Relaxed structures: Hf2ZrN2

Biaxial strain was applied to Hf2ZrN2 in the (10-10) plane. Positive strain is tensile. Indices refer to the conventional cell of the ordered crystal (R-3m). The atoms and the rest of the lattice relaxed, so that the only stress is the imposed one.

Hf2ZrN2 (R-3m), -2.4% biaxial strain in the (10-10) plane, relaxed in PBE (VASP):
{"group": "C2/m", "cell": {"a": 5.699, "b": 3.162, "c": 7.864, "beta": 104.55}, "sites": [["Hf", "4i", 0.2187, 0, 0.6638], ["N", "4i", 0.1082, 0.5, 0.8262], ["Zr", "2a", 0, 0, 0]]}

Hf2ZrN2 (R-3m), -1.2% biaxial strain in the (10-10) plane, relaxed in PBE (VASP):
{"group": "C2/m", "cell": {"a": 5.654, "b": 3.201, "c": 7.941, "beta": 103.98}, "sites": [["Hf", "4i", 0.2201, 0, 0.664], ["N", "4i", 0.1086, 0.5, 0.8266], ["Zr", "2a", 0, 0, 0]]}

Hf2ZrN2 (R-3m), +1.2% biaxial strain in the (10-10) plane, relaxed in PBE (VASP):
{"group": "C2/m", "cell": {"a": 5.574, "b": 3.279, "c": 8.101, "beta": 103.01}, "sites": [["Hf", "4i", 0.2235, 0, 0.6651], ["N", "4i", 0.1094, 0.5, 0.8271], ["Zr", "2a", 0, 0, 0]]}

Hf2ZrN2 (R-3m), +2.4% biaxial strain in the (10-10) plane, relaxed in PBE (VASP):
{"group": "C2/m", "cell": {"a": 5.537, "b": 3.318, "c": 8.181, "beta": 102.55}, "sites": [["Hf", "4i", 0.2259, 0, 0.666], ["N", "4i", 0.11, 0.5, 0.8273], ["Zr", "2a", 0, 0, 0]]}

Hf2ZrN2 (R-3m), +2.4% biaxial strain in the (10-10) plane, other dimensions held, relaxed in PBE (VASP):
{"group": "C2/m", "cell": {"a": 5.612, "b": 3.318, "c": 8.202, "beta": 103.18}, "sites": [["Hf", "4i", 0.2241, 0, 0.6668], ["N", "4i", 0.1091, 0.5, 0.8271], ["Zr", "2a", 0, 0, 0]]}
